Relaxed structures: Au5SnAs2

In Au5SnAs2, a fraction x of the Au atoms was replaced by Pd. Every composition used one cell of 8 atoms with 5 of these sites, and the atoms and the lattice relaxed.

Au5SnAs2 (Immm), relaxed in PBEsol (our DFT code):
{"group": "Immm", "cell": {"a": 3.977, "b": 5.58, "c": 14.006}, "sites": [["As", "4i", 0, 0, 0.2169], ["Au", "2a", 0, 0, 0], ["Au", "8l", 0, 0.25, 0.3771], ["Sn", "2d", 0, 0.5, 0]]}

Au5SnAs2 (Immm), relaxed in r2SCAN (VASP):
{"group": "Immm", "cell": {"a": 3.998, "b": 5.608, "c": 14.259}, "sites": [["As", "4i", 0, 0, 0.216], ["Au", "2a", 0, 0, 0], ["Au", "8l", 0, 0.2489, 0.3746], ["Sn", "2d", 0, 0.5, 0]]}

Au5SnAs2 (Immm), relaxed in HSE06 (our DFT code):
{"group": "Immm", "cell": {"a": 4.002, "b": 5.64, "c": 14.111}, "sites": [["As", "4i", 0, 0, 0.2156], ["Au", "2a", 0, 0, 0], ["Au", "8l", 0, 0.2489, 0.3751], ["Sn", "2d", 0, 0.5, 0]]}

PdAu4SnAs2 (Immm), relaxed in r2SCAN (VASP):
{"group": "Immm", "cell": {"a": 4.192, "b": 5.715, "c": 12.909}, "sites": [["As", "4i", 0, 0, 0.2057], ["Au", "8l", 0, 0.2506, 0.3789], ["Pd", "2a", 0, 0, 0], ["Sn", "2d", 0, 0.5, 0]]}

PdAu4SnAs2 (Immm), relaxed in HSE06 (our DFT code):
{"group": "Immm", "cell": {"a": 4.185, "b": 5.716, "c": 12.871}, "sites": [["As", "4i", 0, 0, 0.2043], ["Au", "8l", 0, 0.2497, 0.3782], ["Pd", "2a", 0, 0, 0], ["Sn", "2d", 0, 0.5, 0]]}

Pd3Au2SnAs2 (Cm), unstable to distortion according to a learned potential, relaxed in r2SCAN (VASP) (doubtful: it relaxed to a cell whose proportions differ from the given one's by over 8%):
{"group": "Cm", "cell": {"a": 14.658, "b": 3.668, "c": 5.781, "beta": 109.67}, "sites": [["As", "2a", 0.2183, 0, 0.2098], ["As", "2a", 0.2642, 0.5, 0.7065], ["Au", "2a", 0.3922, 0, 0.1828], ["Au", "2a", 0.4961, 0.5, 0.9817], ["Pd", "2a", 0.1138, 0.5, 0.348], ["Pd", "2a", 0.1365, 0.5, 0.8826], ["Pd", "2a", 0.3665, 0, 0.6601], ["Sn", "2a", 0.0125, 0, 0.5284]]}

Pd3Au2SnAs2 (Cm), unstable to distortion according to a learned potential, relaxed in HSE06 (our DFT code):
{"group": "Cm", "cell": {"a": 15.206, "b": 3.417, "c": 5.809, "beta": 110.19}, "sites": [["As", "2a", 0.2174, 0, 0.2269], ["As", "2a", 0.2704, 0.5, 0.7325], ["Au", "2a", 0, 0, 0.9935], ["Au", "2a", 0.3753, 0, 0.1396], ["Pd", "2a", 0.1204, 0.5, 0.3668], ["Pd", "2a", 0.139, 0.5, 0.8873], ["Pd", "2a", 0.3707, 0, 0.6319], ["Sn", "2a", 0.0068, 0, 0.5214]]}

Pd4AuSnAs2 (Immm), unstable to distortion according to a learned potential, relaxed in r2SCAN (VASP) (doubtful: it relaxed to a cell whose proportions differ from the given one's by over 8%):
{"group": "Immm", "cell": {"a": 3.544, "b": 5.843, "c": 13.398}, "sites": [["As", "4i", 0, 0, 0.2179], ["Au", "2a", 0, 0, 0], ["Pd", "8l", 0, 0.2493, 0.3707], ["Sn", "2d", 0, 0.5, 0]]}

Pd4AuSnAs2 (Immm), unstable to distortion according to a learned potential, relaxed in HSE06 (our DFT code):
{"group": "Immm", "cell": {"a": 3.233, "b": 5.901, "c": 14.219}, "sites": [["As", "4i", 0, 0, 0.2222], ["Au", "2a", 0, 0, 0], ["Pd", "8l", 0, 0.2474, 0.3686], ["Sn", "2d", 0, 0.5, 0]]}

Pd5SnAs2 (Immm), unstable to distortion according to a learned potential, relaxed in PBEsol (our DFT code):
{"group": "Immm", "cell": {"a": 3.876, "b": 5.695, "c": 12.016}, "sites": [["As", "4i", 0, 0, 0.2067], ["Pd", "2a", 0, 0, 0], ["Pd", "8l", 0, 0.249, 0.374], ["Sn", "2d", 0, 0.5, 0]]}

Pd5SnAs2 (Immm), unstable to distortion according to a learned potential, relaxed in HSE06 (our DFT code):
{"group": "Immm", "cell": {"a": 3.828, "b": 5.838, "c": 12.039}, "sites": [["As", "4i", 0, 0, 0.2044], ["Pd", "2a", 0, 0, 0], ["Pd", "8l", 0, 0.2458, 0.3692], ["Sn", "2d", 0, 0.5, 0]]}
